Relaxed structures: SnPbGe2

Biaxial strain was applied to SnPbGe2 in the (001) plane. Positive strain is tensile. The atoms and the rest of the lattice relaxed, so that the only stress is the imposed one.

SnPbGe2 (Pmn21), relaxed in r2SCAN (VASP):
{"group": "Pmn2_1", "cell": {"a": 4.403, "b": 8.819, "c": 6.237}, "sites": [["Ge", "2a", 0, 0.3804, 0.7427], ["Ge", "2a", 0, 0.8697, 0.7577], ["Pb", "2a", 0, 0.128, 0.9998], ["Sn", "2a", 0, 0.6217, 0.9998]]}

SnPbGe2 (Pmn21), relaxed in PBE (CP2K):
{"group": "Pmn2_1", "cell": {"a": 4.481, "b": 8.982, "c": 6.342}, "sites": [["Ge", "2a", 0, 0.3795, 0.7439], ["Ge", "2a", 0, 0.8706, 0.7568], ["Pb", "2a", 0, 0.1276, 0.9998], ["Sn", "2a", 0, 0.6224, 0.9995]]}

SnPbGe2 (Pmn21), -1% biaxial strain in the (001) plane, relaxed in r2SCAN (VASP):
{"group": "Pmn2_1", "cell": {"a": 4.359, "b": 8.731, "c": 6.294}, "sites": [["Ge", "2a", 0, 0.3805, 0.7427], ["Ge", "2a", 0, 0.8696, 0.7577], ["Pb", "2a", 0, 0.1281, 0.9996], ["Sn", "2a", 0, 0.6216, 0]]}

SnPbGe2 (Pmn21), -1% biaxial strain in the (001) plane, relaxed in PBEsol (Quantum ESPRESSO):
{"group": "Pmn2_1", "cell": {"a": 4.35, "b": 8.725, "c": 6.294}, "sites": [["Ge", "2a", 0, 0.3805, 0.7428], ["Ge", "2a", 0, 0.8695, 0.7582], ["Pb", "2a", 0, 0.1282, 0.9991], ["Sn", "2a", 0, 0.6215, 0.9999]]}

SnPbGe2 (Pmn21), -1% biaxial strain in the (001) plane, relaxed in PBE (CP2K):
{"group": "Pmn2_1", "cell": {"a": 4.437, "b": 8.893, "c": 6.4}, "sites": [["Ge", "2a", 0, 0.3795, 0.744], ["Ge", "2a", 0, 0.8704, 0.7567], ["Pb", "2a", 0, 0.1275, 0.9996], ["Sn", "2a", 0, 0.6222, 0.9997]]}

SnPbGe2 (Pmn21), -2% biaxial strain in the (001) plane, relaxed in r2SCAN (VASP):
{"group": "Pmn2_1", "cell": {"a": 4.315, "b": 8.643, "c": 6.352}, "sites": [["Ge", "2a", 0, 0.3807, 0.7427], ["Ge", "2a", 0, 0.8693, 0.7578], ["Pb", "2a", 0, 0.1281, 0.9994], ["Sn", "2a", 0, 0.6214, 0.0002]]}

SnPbGe2 (Pmn21), -2% biaxial strain in the (001) plane, relaxed in PBEsol (Quantum ESPRESSO):
{"group": "Pmn2_1", "cell": {"a": 4.306, "b": 8.637, "c": 6.358}, "sites": [["Ge", "2a", 0, 0.3806, 0.7428], ["Ge", "2a", 0, 0.8692, 0.7582], ["Pb", "2a", 0, 0.1282, 0.9988], ["Sn", "2a", 0, 0.6212, 0.0002]]}

SnPbGe2 (Pmn21), -2% biaxial strain in the (001) plane, relaxed in PBE (CP2K):
{"group": "Pmn2_1", "cell": {"a": 4.392, "b": 8.803, "c": 6.459}, "sites": [["Ge", "2a", 0, 0.3796, 0.744], ["Ge", "2a", 0, 0.8703, 0.7567], ["Pb", "2a", 0, 0.1276, 0.9994], ["Sn", "2a", 0, 0.6221, 0.9999]]}

SnPbGe2 (Pmn21), -3% biaxial strain in the (001) plane, relaxed in r2SCAN (VASP):
{"group": "Pmn2_1", "cell": {"a": 4.271, "b": 8.555, "c": 6.412}, "sites": [["Ge", "2a", 0, 0.3806, 0.7428], ["Ge", "2a", 0, 0.8691, 0.7577], ["Pb", "2a", 0, 0.1281, 0.9992], ["Sn", "2a", 0, 0.6212, 0.0004]]}

SnPbGe2 (Pmn21), -3% biaxial strain in the (001) plane, relaxed in PBEsol (Quantum ESPRESSO):
{"group": "Pmn2_1", "cell": {"a": 4.262, "b": 8.549, "c": 6.423}, "sites": [["Ge", "2a", 0, 0.3807, 0.7427], ["Ge", "2a", 0, 0.8692, 0.7583], ["Pb", "2a", 0, 0.1284, 0.9987], ["Sn", "2a", 0, 0.6211, 0.0003]]}

SnPbGe2 (Pmn21), -3% biaxial strain in the (001) plane, relaxed in PBE (CP2K):
{"group": "Pmn2_1", "cell": {"a": 4.347, "b": 8.713, "c": 6.518}, "sites": [["Ge", "2a", 0, 0.3796, 0.744], ["Ge", "2a", 0, 0.8702, 0.7567], ["Pb", "2a", 0, 0.1276, 0.9992], ["Sn", "2a", 0, 0.6219, 0]]}

SnPbGe2 (Pmn21), -3% biaxial strain in the (001) plane, other dimensions held, relaxed in r2SCAN (VASP):
{"group": "Pmn2_1", "cell": {"a": 4.271, "b": 8.555, "c": 6.237}, "sites": [["Ge", "2a", 0, 0.3806, 0.7431], ["Ge", "2a", 0, 0.8694, 0.7573], ["Pb", "2a", 0, 0.128, 0.9991], ["Sn", "2a", 0, 0.6217, 0.0005]]}

SnPbGe2 (Pmn21), -3% biaxial strain in the (001) plane, other dimensions held, relaxed in PBEsol (Quantum ESPRESSO):
{"group": "Pmn2_1", "cell": {"a": 4.262, "b": 8.549, "c": 6.229}, "sites": [["Ge", "2a", 0, 0.3804, 0.7429], ["Ge", "2a", 0, 0.8696, 0.7579], ["Pb", "2a", 0, 0.1283, 0.9989], ["Sn", "2a", 0, 0.6214, 0.0002]]}

SnPbGe2 (Pmn21), -3% biaxial strain in the (001) plane, other dimensions held, relaxed in PBE (CP2K):
{"group": "Pmn2_1", "cell": {"a": 4.347, "b": 8.713, "c": 6.342}, "sites": [["Ge", "2a", 0, 0.3794, 0.7442], ["Ge", "2a", 0, 0.8707, 0.7565], ["Pb", "2a", 0, 0.1276, 0.9994], ["Sn", "2a", 0, 0.6223, 0.9999]]}
